Relaxed structures: Nb

In pure Nb, one Nb atom in 32 was replaced by Ta, W or Pb. All runs used one cell of 32 atoms, in which the atoms and the lattice relaxed.

Ta substituting for Nb in Nb (Im-3m), 1 in 32, relaxed in PBE (VASP):
{"group": "Fm-3m", "cell": {"a": 13.232}, "sites": [["Nb", "4b", 0, 0, 0.5], ["Nb", "8c", 0.25, 0.25, 0.25], ["Nb", "24d", 0, 0.25, 0.25], ["Nb", "24e", 0, 0, 0.2483], ["Nb", "32f", 0.1247, 0.1247, 0.3753], ["Nb", "32f", 0.1255, 0.1255, 0.1255], ["Ta", "4a", 0, 0, 0]]}

W substituting for Nb in Nb (Im-3m), 1 in 32, relaxed in PBE (VASP):
{"group": "Fm-3m", "cell": {"a": 13.211}, "sites": [["Nb", "4b", 0, 0, 0.5], ["Nb", "8c", 0.25, 0.25, 0.25], ["Nb", "24d", 0, 0.25, 0.25], ["Nb", "24e", 0, 0, 0.2502], ["Nb", "32f", 0.1235, 0.1235, 0.1235], ["Nb", "32f", 0.1254, 0.1254, 0.3746], ["W", "4a", 0, 0, 0]]}

Pb substituting for Nb in Nb (Im-3m), 1 in 32, relaxed in PBE (VASP):
{"group": "Fm-3m", "cell": {"a": 13.269}, "sites": [["Nb", "4b", 0, 0, 0.5], ["Nb", "8c", 0.25, 0.25, 0.25], ["Nb", "24d", 0, 0.25, 0.25], ["Nb", "24e", 0, 0, 0.2499], ["Nb", "32f", 0.1247, 0.1247, 0.3753], ["Nb", "32f", 0.1286, 0.1286, 0.1286], ["Pb", "4a", 0, 0, 0]]}
